Relaxed structures: La2FeSnO6

One point defect at a time was put into La2FeSnO6: Sn vacancy; Fe-on-La antisite. The perfect cell has 40 atoms. Its lattice was held, and the atoms relaxed.

La2FeSnO6 (R-3), spin-polarized, not the ground state, relaxed in r2SCAN+rVV10:
{"group": "R-3", "cell": {"a": 5.796, "c": 13.341}, "sites": [["Fe", "3a", 0, 0, 0], ["La", "6c", 0, 0, 0.2465], ["O", "18f", 0.0087, 0.5932, 0.2516], ["Sn", "3b", 0, 0, 0.5]]}

La2FeSnO6 (R-3), spin-polarized, not the ground state, relaxed in HSE06:
{"group": "R-3", "cell": {"a": 5.795, "c": 13.486}, "sites": [["Fe", "3a", 0, 0, 0], ["La", "6c", 0, 0, 0.2489], ["O", "18f", 0.0117, 0.598, 0.2513], ["Sn", "3b", 0, 0, 0.5]]}

A neutral Sn vacancy in La2FeSnO6 (R-3), 40-atom cell, spin-polarized, not the ground state, relaxed in r2SCAN:
{"group": "R-3", "cell": {"a": 11.62, "c": 13.413}, "sites": [["Fe", "3a", 0, 0, 0], ["Fe", "9e", 0, 0.5, 0], ["La", "6c", 0, 0, 0.3036], ["La", "18f", 0.0001, 0.5021, 0.2422], ["O", "18f", 0.0079, 0.2957, 0.2393], ["O", "18f", 0.0115, 0.2099, 0.7385], ["O", "18f", 0.0458, 0.1887, 0.4163], ["O", "18f", 0.0513, 0.8782, 0.924], ["Sn", "9d", 0, 0.5, 0.5]]}

A neutral Sn vacancy in La2FeSnO6 (R-3), 40-atom cell, spin-polarized, not the ground state, relaxed in PBEsol:
{"group": "R-3", "cell": {"a": 11.577, "c": 13.264}, "sites": [["Fe", "3a", 0, 0, 0], ["Fe", "9e", 0, 0.5, 0], ["La", "6c", 0, 0, 0.3064], ["La", "18f", 0.0007, 0.4984, 0.758], ["O", "18f", 0.0087, 0.2977, 0.2397], ["O", "18f", 0.0111, 0.2072, 0.7379], ["O", "18f", 0.0461, 0.1897, 0.4174], ["O", "18f", 0.0493, 0.8756, 0.9254], ["Sn", "9d", 0, 0.5, 0.5]]}

A neutral Sn vacancy in La2FeSnO6 (R-3), 40-atom cell, spin-polarized, not the ground state, relaxed in r2SCAN+rVV10:
{"group": "R-3", "cell": {"a": 11.592, "c": 13.341}, "sites": [["Fe", "3a", 0, 0, 0], ["Fe", "9e", 0, 0.5, 0], ["La", "6c", 0, 0, 0.3015], ["La", "18f", 0.0011, 0.5026, 0.2423], ["O", "18f", 0.0072, 0.2951, 0.2404], ["O", "18f", 0.0107, 0.21, 0.739], ["O", "18f", 0.0466, 0.188, 0.4167], ["O", "18f", 0.0505, 0.878, 0.9235], ["Sn", "9d", 0, 0.5, 0.5]]}

A neutral Sn vacancy in La2FeSnO6 (R-3), 40-atom cell, spin-polarized, not the ground state, relaxed in HSE06:
{"group": "R-3", "cell": {"a": 11.59, "c": 13.486}, "sites": [["Fe", "3a", 0, 0, 0], ["Fe", "9e", 0, 0.5, 0], ["La", "6c", 0, 0, 0.3071], ["La", "18f", 0.0011, 0.4987, 0.7582], ["O", "18f", 0.0089, 0.2967, 0.2376], ["O", "18f", 0.0123, 0.2094, 0.7382], ["O", "18f", 0.0447, 0.1894, 0.4156], ["O", "18f", 0.0525, 0.8783, 0.9247], ["Sn", "9d", 0, 0.5, 0.5]]}

A neutral Fe-on-La antisite in La2FeSnO6 (R-3), 40-atom cell, spin-polarized, not the ground state, relaxed in r2SCAN:
{"group": "R3", "cell": {"a": 11.62, "c": 13.413}, "sites": [["Fe", "3a", 0, 0, 0.0152], ["Fe", "3a", 0, 0, 0.217], ["Fe", "9b", 0.0084, 0.5057, 0.9984], ["La", "3a", 0, 0, 0.7506], ["La", "9b", 0.0014, 0.4971, 0.2482], ["La", "9b", 0.1627, 0.3356, 0.0861], ["O", "9b", 0.001, 0.8262, 0.2429], ["O", "9b", 0.0062, 0.2096, 0.752], ["O", "9b", 0.0335, 0.6668, 0.4175], ["O", "9b", 0.0435, 0.3763, 0.9176], ["O", "9b", 0.0446, 0.8634, 0.9215], ["O", "9b", 0.0457, 0.1758, 0.4301], ["O", "9b", 0.1643, 0.1241, 0.5895], ["O", "9b", 0.1803, 0.0439, 0.0684], ["Sn", "3a", 0, 0, 0.4988], ["Sn", "9b", 0.1681, 0.8277, 0.834]]}

A neutral Fe-on-La antisite in La2FeSnO6 (R-3), 40-atom cell, spin-polarized, not the ground state, relaxed in PBEsol:
{"group": "R3", "cell": {"a": 11.577, "c": 13.264}, "sites": [["Fe", "3a", 0, 0, 0.0298], ["Fe", "3a", 0, 0, 0.2176], ["Fe", "9b", 0.0088, 0.5054, 0.9982], ["La", "3a", 0, 0, 0.7478], ["La", "9b", 0.0001, 0.4955, 0.7532], ["La", "9b", 0.0006, 0.4977, 0.2469], ["O", "9b", 0.0024, 0.2053, 0.7533], ["O", "9b", 0.0037, 0.2922, 0.2498], ["O", "9b", 0.0044, 0.8289, 0.2415], ["O", "9b", 0.0367, 0.6711, 0.4176], ["O", "9b", 0.0458, 0.1791, 0.4288], ["O", "9b", 0.0462, 0.8591, 0.9262], ["O", "9b", 0.1652, 0.125, 0.5889], ["O", "9b", 0.1858, 0.046, 0.0644], ["Sn", "3a", 0, 0, 0.4958], ["Sn", "9b", 0.1679, 0.8278, 0.8342]]}

A neutral Fe-on-La antisite in La2FeSnO6 (R-3), 40-atom cell, spin-polarized, not the ground state, relaxed in r2SCAN+rVV10:
{"group": "R3", "cell": {"a": 11.592, "c": 13.341}, "sites": [["Fe", "3a", 0, 0, 0.0145], ["Fe", "3a", 0, 0, 0.2167], ["Fe", "9b", 0.008, 0.5058, 0.9984], ["La", "3a", 0, 0, 0.7521], ["La", "9b", 0.0014, 0.4971, 0.2483], ["La", "9b", 0.1627, 0.3359, 0.0865], ["O", "9b", 0.0003, 0.7005, 0.7503], ["O", "9b", 0.001, 0.8257, 0.2435], ["O", "9b", 0.0056, 0.2098, 0.7518], ["O", "9b", 0.0436, 0.3763, 0.918], ["O", "9b", 0.0442, 0.865, 0.9208], ["O", "9b", 0.0465, 0.1761, 0.4298], ["O", "9b", 0.1647, 0.1237, 0.5893], ["O", "9b", 0.1801, 0.0437, 0.0686], ["Sn", "3a", 0, 0, 0.4986], ["Sn", "9b", 0.1681, 0.8279, 0.8342]]}
